Relaxed structures: Ba2BiSbO6

In Ba2BiSbO6, every Bi atom was replaced by P, In, La or Lu. Each began in the structure of Ba2BiSbO6, and the atoms and the lattice relaxed within its symmetry.

Ba2BiSbO6 (R-3), relaxed in PBEsol (VASP):
{"group": "R-3", "cell": {"a": 6.081, "c": 14.68}, "sites": [["Ba", "6c", 0, 0, 0.2512], ["Bi", "3a", 0, 0, 0], ["O", "18f", 0.0261, 0.4638, 0.2454], ["Sb", "3b", 0, 0, 0.5]]}

Ba2PSbO6 (Fm-3m), unstable to distortion according to a learned potential, relaxed in PBEsol (VASP):
{"group": "Fm-3m", "cell": {"a": 8.063}, "sites": [["Ba", "8c", 0.25, 0.25, 0.25], ["O", "24e", 0, 0, 0.2183], ["P", "4a", 0, 0, 0], ["Sb", "4b", 0, 0, 0.5]]}

Ba2InSbO6 (R-3), relaxed in PBEsol (VASP) (doubtful):
{"group": "R-3", "cell": {"a": 5.866, "c": 14.359}, "sites": [["Ba", "6c", 0, 0, 0.25], ["In", "3a", 0, 0, 0], ["O", "18f", 0.0123, 0.4942, 0.247], ["Sb", "3b", 0, 0, 0.5]]}

Ba2LaSbO6 (R-3), relaxed in PBEsol (VASP):
{"group": "R-3", "cell": {"a": 6.125, "c": 14.789}, "sites": [["Ba", "6c", 0, 0, 0.2519], ["La", "3a", 0, 0, 0], ["O", "18f", 0.0287, 0.4656, 0.2448], ["Sb", "3b", 0, 0, 0.5]]}

Ba2InSbO6 (R-3), held on the lattice of Ba2BiSbO6, relaxed in PBEsol (VASP):
{"group": "R-3", "cell": {"a": 6.081, "c": 14.681}, "sites": [["Ba", "6c", 0, 0, 0.2505], ["In", "3a", 0, 0, 0], ["O", "18f", 0.0161, 0.4819, 0.2468], ["Sb", "3b", 0, 0, 0.5]]}
